Relaxed structures: Zr2Cu2Zn

In Zr2Cu2Zn, one Zn atom in 6 was replaced by Li, In or Hg. All runs used one cell of 30 atoms, in which the atoms and the lattice relaxed.

Zr2Cu2Zn (P4/mbm), relaxed in r2SCAN:
{"group": "P4/mbm", "cell": {"a": 6.878, "c": 3.573}, "sites": [["Cu", "4h", 0.1269, 0.3731, 0.5], ["Zn", "2b", 0, 0, 0.5], ["Zr", "4g", 0.1711, 0.6711, 0]]}

Zr2Cu2Zn (P4/mbm), relaxed in PBEsol:
{"group": "P4/mbm", "cell": {"a": 6.814, "c": 3.552}, "sites": [["Cu", "4h", 0.1272, 0.3728, 0.5], ["Zn", "2b", 0, 0, 0.5], ["Zr", "4g", 0.1717, 0.6717, 0]]}

Zr2Cu2Zn (P4/mbm), relaxed in HSE06:
{"group": "P4/mbm", "cell": {"a": 6.951, "c": 3.551}, "sites": [["Cu", "4h", 0.1273, 0.3727, 0.5], ["Zn", "2b", 0, 0, 0.5], ["Zr", "4g", 0.1691, 0.6691, 0]]}

Li substituting for Zn in Zr2Cu2Zn (P4/mbm), 1 in 6, relaxed in r2SCAN:
{"group": "P4/m", "cell": {"a": 6.961, "c": 10.537}, "sites": [["Cu", "4j", 0.1247, 0.3712, 0], ["Cu", "8l", 0.1241, 0.3715, 0.3319], ["Li", "1a", 0, 0, 0], ["Zn", "1c", 0.5, 0.5, 0], ["Zn", "2g", 0, 0, 0.3407], ["Zn", "2h", 0.5, 0.5, 0.3359], ["Zr", "4k", 0.1741, 0.6694, 0.5], ["Zr", "8l", 0.1767, 0.6646, 0.1666]]}

Li substituting for Zn in Zr2Cu2Zn (P4/mbm), 1 in 6, relaxed in PBEsol:
{"group": "P4/m", "cell": {"a": 6.911, "c": 10.424}, "sites": [["Cu", "4j", 0.1248, 0.3721, 0], ["Cu", "8l", 0.1239, 0.3716, 0.3323], ["Li", "1a", 0, 0, 0], ["Zn", "1c", 0.5, 0.5, 0], ["Zn", "2g", 0, 0, 0.3382], ["Zn", "2h", 0.5, 0.5, 0.3363], ["Zr", "4k", 0.1751, 0.6701, 0.5], ["Zr", "8l", 0.1775, 0.6659, 0.1667]]}

Li substituting for Zn in Zr2Cu2Zn (P4/mbm), 1 in 6, relaxed in HSE06:
{"group": "P4/m", "cell": {"a": 7.006, "c": 10.55}, "sites": [["Cu", "4j", 0.1254, 0.3701, 0], ["Cu", "8l", 0.1252, 0.3709, 0.3316], ["Li", "1a", 0, 0, 0], ["Zn", "1c", 0.5, 0.5, 0], ["Zn", "2g", 0, 0, 0.3443], ["Zn", "2h", 0.5, 0.5, 0.3352], ["Zr", "4k", 0.1713, 0.6679, 0.5], ["Zr", "8l", 0.1737, 0.6623, 0.1663]]}

In substituting for Zn in Zr2Cu2Zn (P4/mbm), 1 in 6, relaxed in r2SCAN:
{"group": "P4/m", "cell": {"a": 6.925, "c": 10.688}, "sites": [["Cu", "4j", 0.1291, 0.3777, 0], ["Cu", "8l", 0.1252, 0.3722, 0.335], ["In", "1a", 0, 0, 0], ["Zn", "1c", 0.5, 0.5, 0], ["Zn", "2g", 0, 0, 0.3367], ["Zn", "2h", 0.5, 0.5, 0.3366], ["Zr", "4k", 0.173, 0.6709, 0.5], ["Zr", "8l", 0.1756, 0.6661, 0.1698]]}

In substituting for Zn in Zr2Cu2Zn (P4/mbm), 1 in 6, relaxed in PBEsol:
{"group": "P4/m", "cell": {"a": 6.887, "c": 10.545}, "sites": [["Cu", "4j", 0.1285, 0.3774, 0], ["Cu", "8l", 0.1246, 0.3721, 0.3347], ["In", "1a", 0, 0, 0], ["Zn", "1c", 0.5, 0.5, 0], ["Zn", "2g", 0, 0, 0.3356], ["Zn", "2h", 0.5, 0.5, 0.337], ["Zr", "4k", 0.1744, 0.6715, 0.5], ["Zr", "8l", 0.1771, 0.6664, 0.1697]]}

In substituting for Zn in Zr2Cu2Zn (P4/mbm), 1 in 6, relaxed in HSE06:
{"group": "P4/m", "cell": {"a": 6.978, "c": 10.666}, "sites": [["Cu", "4j", 0.1292, 0.3765, 0], ["Cu", "8l", 0.1262, 0.3719, 0.3345], ["In", "1a", 0, 0, 0], ["Zn", "1c", 0.5, 0.5, 0], ["Zn", "2g", 0, 0, 0.3379], ["Zn", "2h", 0.5, 0.5, 0.3353], ["Zr", "4k", 0.1704, 0.6698, 0.5], ["Zr", "8l", 0.1729, 0.6649, 0.1695]]}

Hg substituting for Zn in Zr2Cu2Zn (P4/mbm), 1 in 6, relaxed in r2SCAN:
{"group": "P4/m", "cell": {"a": 6.914, "c": 10.691}, "sites": [["Cu", "4j", 0.1289, 0.3775, 0], ["Cu", "8l", 0.1255, 0.3722, 0.3342], ["Hg", "1a", 0, 0, 0], ["Zn", "1c", 0.5, 0.5, 0], ["Zn", "2g", 0, 0, 0.3383], ["Zn", "2h", 0.5, 0.5, 0.3352], ["Zr", "4k", 0.1727, 0.6706, 0.5], ["Zr", "8l", 0.1744, 0.6671, 0.1686]]}

Hg substituting for Zn in Zr2Cu2Zn (P4/mbm), 1 in 6, relaxed in PBEsol:
{"group": "P4/m", "cell": {"a": 6.862, "c": 10.591}, "sites": [["Cu", "4j", 0.1286, 0.3769, 0], ["Cu", "8l", 0.1253, 0.3719, 0.3341], ["Hg", "1a", 0, 0, 0], ["Zn", "1c", 0.5, 0.5, 0], ["Zn", "2g", 0, 0, 0.3377], ["Zn", "2h", 0.5, 0.5, 0.3356], ["Zr", "4k", 0.1738, 0.6709, 0.5], ["Zr", "8l", 0.1755, 0.6672, 0.1687]]}

Hg substituting for Zn in Zr2Cu2Zn (P4/mbm), 1 in 6, relaxed in HSE06:
{"group": "P4/m", "cell": {"a": 6.972, "c": 10.653}, "sites": [["Cu", "4j", 0.1291, 0.3764, 0], ["Cu", "8l", 0.1267, 0.3722, 0.334], ["Hg", "1a", 0, 0, 0], ["Zn", "1c", 0.5, 0.5, 0], ["Zn", "2g", 0, 0, 0.338], ["Zn", "2h", 0.5, 0.5, 0.3344], ["Zr", "4k", 0.1696, 0.6695, 0.5], ["Zr", "8l", 0.1712, 0.6662, 0.1683]]}
